Relaxed structures: InGa2AlAs4

In InGa2AlAs4, one Ga atom in 8 (site 2 of 2) was replaced by Ge or Hg. All runs used one cell of 32 atoms, in which the atoms and the lattice relaxed.

Ge substituting for Ga (site 2 of 2) in InGa2AlAs4 (Pm), 1 in 8, relaxed in r2SCAN (VASP):
32
Lattice="4.7799 0 6.6903 -7.139 8.1922 -0.0218 -7.139 -8.1922 -0.0218" pbc="T T T"
Ga -10.69 -2.047 -0.031
Ga -3.551 -2.049 -0.009
Ga -7.103 -0.007 -0.01
Ga -3.569 2.048 0.002
Ga -7.103 4.103 -0.01
As -4.797 -4.083 0.706
As -11.936 -0.013 0.684
As -4.741 -0.009 0.726
As -4.741 4.105 0.726
As -8.327 -2.034 0.809
As -8.254 2.048 0.842
As -1.199 2.048 0.831
As -8.327 6.13 0.809
In -4.745 -8.183 3.32
In -4.745 -4.105 3.32
Al -8.321 -2.049 3.315
Al -1.182 -2.047 3.336
In -4.73 -0.015 3.33
Al -8.338 2.048 3.327
Al -1.182 2.048 3.338
In -4.73 4.111 3.33
As -2.28 -4.092 4.187
As -6.046 -2.052 4.216
As 1.093 -2.044 4.238
As -9.419 -0.004 4.166
As -2.267 0.002 4.2
As -6.062 2.048 4.183
As 1.089 2.048 4.246
As -2.267 4.094 4.2
Ge -5.914 2.048 6.648
Ga -2.392 -4.096 6.662
Ga 4.747 0 6.684

Ge substituting for Ga (site 2 of 2) in InGa2AlAs4 (Pm), 1 in 8, relaxed in PBEsol (GPAW):
32
Lattice="4.7539 0 6.6943 -7.1108 8.2205 -0.0142 -7.1108 -8.2205 -0.0142" pbc="T T T"
Ga -10.649 -2.076 -0.014
Ga -3.538 -2.034 0
Ge -10.666 2.055 -0.008
Ga -3.562 2.055 0.015
As -4.749 -4.094 0.727
As -11.86 -0.016 0.713
As -4.746 0.003 0.748
As -4.746 4.107 0.748
As -8.286 -2.064 0.818
As -1.175 -2.046 0.832
As -8.261 2.055 0.827
As -1.192 2.055 0.834
In -4.725 -8.206 3.336
In -4.725 -4.125 3.336
Al -8.291 -2.062 3.316
Al -1.18 -2.048 3.33
In -4.717 -0.02 3.344
Al -8.316 2.055 3.335
Al -1.182 2.055 3.333
In -4.717 4.13 3.344
As -2.266 -4.103 4.187
As -6.016 -2.067 4.225
As 1.095 -2.044 4.239
As -9.377 -0.007 4.173
As -2.262 0.002 4.197
As -6.017 2.055 4.217
As -2.262 4.108 4.197
As 1.089 2.055 4.25
Ga -2.379 -4.124 6.669
Ga -2.354 -0.02 6.679
Ga 4.732 0.014 6.683
Ga -2.354 4.13 6.679

Hg substituting for Ga (site 2 of 2) in InGa2AlAs4 (Pm), 1 in 8, relaxed in r2SCAN (VASP):
32
Lattice="4.7342 0 6.6692 -7.1275 8.2151 0.0186 -7.1275 -8.2151 0.0186" pbc="T T T"
Ga -7.171 -4.07 0.022
Ga -3.579 -2.07 0.017
Ga -10.707 -2.037 0.035
Ga -7.079 -0.004 0.023
Ga -0.043 -0.038 0.003
Ga -7.079 4.112 0.023
Hg -10.663 2.054 0.115
As -4.704 -0.003 0.729
As -4.704 4.11 0.729
As -4.843 -4.01 0.777
As -11.97 -0.098 0.796
As -8.313 -6.161 0.852
As -8.342 -2.017 0.855
As -8.153 2.054 0.883
As -8.342 6.124 0.855
Al -1.205 -2.068 3.343
In -4.737 -0.005 3.331
In 2.347 -0.029 3.342
Al -1.201 2.054 3.342
In -4.737 4.113 3.331
In -4.781 -4.078 3.361
Al -8.332 -2.039 3.361
Al -8.34 2.054 3.378
As -6.038 2.054 4.148
As -2.309 -4.108 4.208
As -9.437 0 4.226
As -2.277 -0.005 4.209
As 1.08 2.054 4.226
As -2.277 4.112 4.209
As 1.064 -2.086 4.252
As -6.064 -2.021 4.27
Ga 1.186 2.054 6.667

Hg substituting for Ga (site 2 of 2) in InGa2AlAs4 (Pm), 1 in 8, relaxed in PBEsol (GPAW):
32
Lattice="4.7321 0 6.6651 -7.1246 8.2243 0.0187 -7.1246 -8.2243 0.0187" pbc="T T T"
Ga -7.17 -4.076 0.024
Ga -3.575 -2.077 0.021
Ga -10.7 -2.035 0.04
Ga -7.076 -0.006 0.028
Ga -0.045 -0.036 0.006
Ga -7.076 4.118 0.028
Hg -10.655 2.056 0.113
As -4.7 -0.004 0.737
As -4.7 4.116 0.737
As -4.833 -4.032 0.778
As -11.957 -0.08 0.797
As -8.308 -6.168 0.852
As -8.336 -2.02 0.856
As -8.16 2.056 0.878
As -8.336 6.132 0.856
Al -1.207 -2.07 3.339
In -4.737 -0.002 3.33
In 2.343 -0.03 3.339
Al -1.205 2.056 3.338
In -4.737 4.114 3.33
In -4.782 -4.082 3.358
Al -8.332 -2.043 3.357
Al -8.341 2.056 3.373
As -2.315 -4.112 4.201
As 1.07 -2.09 4.241
As -9.44 -0.001 4.22
As -2.282 -0.005 4.204
As -6.029 2.056 4.155
As 1.086 2.056 4.214
As -2.282 4.117 4.204
As -6.054 -2.022 4.26
Ga 1.185 2.056 6.664
